Crystal record: AcHFI (R3m)

AcHFI was built from AcHClBr (R3m) by replacing Br by I, then replacing Cl by F.

We optimised the atoms and lattice with plane-wave r2SCAN+D3(BJ) in our DFT code, keeping the symmetry. We then ran the hybrid HSE06+D3(BJ) (our DFT code) on the result. For comparison we relaxed it with rVV10 (our DFT code) and the machine-learned potential PET-MAD-S 1.6+D3(BJ).

Computing times, on virtual CPUs of a shared AMD EPYC server
Method | k-points | One run
r2SCAN+D3(BJ) (our DFT code) | 8×8×8 | 55 s on 1 CPU
rVV10 (our DFT code) | 8×8×8 | 41 s on 1 CPU
LMBJ (VASP) | 8×8×8 | not given
HSE06+D3(BJ) (our DFT code) | 5×5×5 | 48 s on 2 CPUs
HSE03 (VASP) | 5×5×5 | not given
HSE06+BSE (VASP) | 7×7×7 | not given
PET-MAD-S 1.6+D3(BJ) | n/a | under 1 s on 1 CPU
One run is the wall time to compute the 4-atom cell from scratch, at fixed geometry with those k-points, plus any analysis of its bands, orbitals and charges, which differs between methods. The time of a method with +BSE in its name includes its semilocal bands and screening, but not the run whose gap it borrows.

Spin-orbit coupling is left out of the properties listed below, though the crystal holds Ac and I. The formation energy's elemental references include the I2 molecule.

Property | r2SCAN+D3(BJ) | HSE06+D3(BJ) | rVV10 | PET-MAD-S 1.6+D3(BJ)
Band gap (eV) | 4.16 | 4.70 | 3.53 | n/a
Formation energy (eV/atom) | −2.471 | n/a | −2.324 | −2.400
Volume per atom (Å³) | 23.22 | n/a | 23.67 | 22.70
Bulk modulus (GPa) | n/a | n/a | 45 | 43
Harmonic-mean electron mass (m_e) | 0.828 | n/a | 0.895 | n/a
Harmonic-mean hole mass (m_e) | 0.92 | n/a | 0.88 | n/a

In r2SCAN+D3(BJ) the gap is indirect; the valence edge is mainly I p; the conduction edge is mainly Ac d. LMBJ in the program VASP disagrees on the harmonic-mean electron mass, giving 1.136 m_e. Excitons were added by the Bethe-Salpeter equation (HSE06+BSE, in VASP), on PBEsol bands moved rigidly to the gap of HSE06+D3(BJ). In tests, such excitons' binding energies lay up to 35% above those of published calculations. The ions are held still. In a polar crystal their screening weakens the real binding, at times severalfold if it is well under 1 eV. The equation's k-mesh and limited bands can put its refractive index 5% off, or 10% near the absorption edge. HSE06's gap is often 1 to 3 eV too narrow in a wide-gap crystal, and about 1 eV in a thin film, which puts the excitons too low by as much, and an index up to 15% too high. In HSE06+BSE, the lowest direct exciton's binding energy is 0.73 eV, the lowest bright exciton's energy is 4.55 eV and the mean refractive index at 589 nm is 2.23. The binding energy counts from the smallest direct gap, and that exciton is bright.

At 0 K, rVV10 finds no imaginary vibration at the zone centre.

data_AcHFI
_symmetry_space_group_name_H-M 'R3m'
_symmetry_Int_Tables_number 160
_cell_length_a 4.238
_cell_length_b 4.238
_cell_length_c 17.913
_cell_angle_alpha 90
_cell_angle_beta 90
_cell_angle_gamma 120
loop_
_atom_site_label
_atom_site_fract_x
_atom_site_fract_y
_atom_site_fract_z
H1 0 0 0.3177
F1 0 0 0.6005
I1 0 0 0.7839
Ac1 0 0 0.9768